Relaxed structures: Hg3ZnSTe3

In Hg3ZnSTe3, every Hg atom was replaced by Mg or Pb. Each began in the structure of Hg3ZnSTe3, and the atoms and the lattice relaxed within its symmetry.

Hg3ZnSTe3 (R3m), relaxed in mBEEF (VASP):
{"group": "R3m", "cell": {"a": 8.906, "c": 10.845}, "sites": [["Hg", "9b", 0.1719, 0.3438, 0.8384], ["S", "3a", 0, 0, 0.2616], ["Te", "9b", 0.0142, 0.5071, 0.2465], ["Zn", "3a", 0, 0, 0.4836]]}

Hg3ZnSTe3 (R3m), relaxed in r2SCAN0 (our DFT code):
{"group": "R3m", "cell": {"a": 8.849, "c": 10.808}, "sites": [["Hg", "9b", 0.1703, 0.3406, 0.8436], ["S", "3a", 0, 0, 0.2547], ["Te", "9b", 0.0211, 0.5106, 0.2477], ["Zn", "3a", 0, 0, 0.4713]]}

Mg3ZnSTe3 (R3m), relaxed in r2SCAN (our DFT code):
{"group": "R3m", "cell": {"a": 8.771, "c": 10.618}, "sites": [["Mg", "9b", 0.1798, 0.3596, 0.8395], ["S", "3a", 0, 0, 0.2579], ["Te", "9b", 0.0074, 0.5037, 0.2451], ["Zn", "3a", 0, 0, 0.4882]]}

Mg3ZnSTe3 (R3m), relaxed in mBEEF (VASP):
{"group": "R3m", "cell": {"a": 8.779, "c": 10.631}, "sites": [["Mg", "9b", 0.1812, 0.3624, 0.8377], ["S", "3a", 0, 0, 0.2567], ["Te", "9b", 0.0035, 0.5018, 0.2441], ["Zn", "3a", 0, 0, 0.4981]]}

Pb3ZnSTe3 (R3m), relaxed in r2SCAN (our DFT code):
{"group": "R3m", "cell": {"a": 8.741, "c": 13.288}, "sites": [["Pb", "9b", 0.0541, 0.5271, 0.506], ["S", "3a", 0, 0, 0.6894], ["Te", "9b", 0.1758, 0.3516, 0.0917], ["Zn", "3a", 0, 0, 0.5173]]}

Pb3ZnSTe3 (R3m), relaxed in mBEEF (VASP):
{"group": "R3m", "cell": {"a": 8.817, "c": 13.264}, "sites": [["Pb", "9b", 0.0492, 0.5246, 0.504], ["S", "3a", 0, 0, 0.6927], ["Te", "9b", 0.1766, 0.3531, 0.0918], ["Zn", "3a", 0, 0, 0.5199]]}

Pb3ZnSTe3 (R3m), relaxed in r2SCAN0 (our DFT code):
{"group": "R3m", "cell": {"a": 8.692, "c": 13.327}, "sites": [["Pb", "9b", 0.053, 0.5265, 0.5051], ["S", "3a", 0, 0, 0.6903], ["Te", "9b", 0.1753, 0.3506, 0.092], ["Zn", "3a", 0, 0, 0.5183]]}

Pb3ZnSTe3 (R3m), held on the lattice of Hg3ZnSTe3, relaxed in r2SCAN (our DFT code):
{"group": "R3m", "cell": {"a": 8.903, "c": 10.881}, "sites": [["Pb", "9b", 0.0081, 0.504, 0.519], ["S", "3a", 0, 0, 0.2414], ["Te", "9b", 0.0692, 0.5346, 0.2535], ["Zn", "3a", 0, 0, 0.4411]]}

Pb3ZnSTe3 (R3m), held on the lattice of Hg3ZnSTe3, relaxed in mBEEF (VASP):
{"group": "R3m", "cell": {"a": 8.875, "c": 10.883}, "sites": [["Pb", "9b", 0.1718, 0.3435, 0.8153], ["S", "3a", 0, 0, 0.7582], ["Te", "9b", 0.2017, 0.4034, 0.0791], ["Zn", "3a", 0, 0, 0.5586]]}
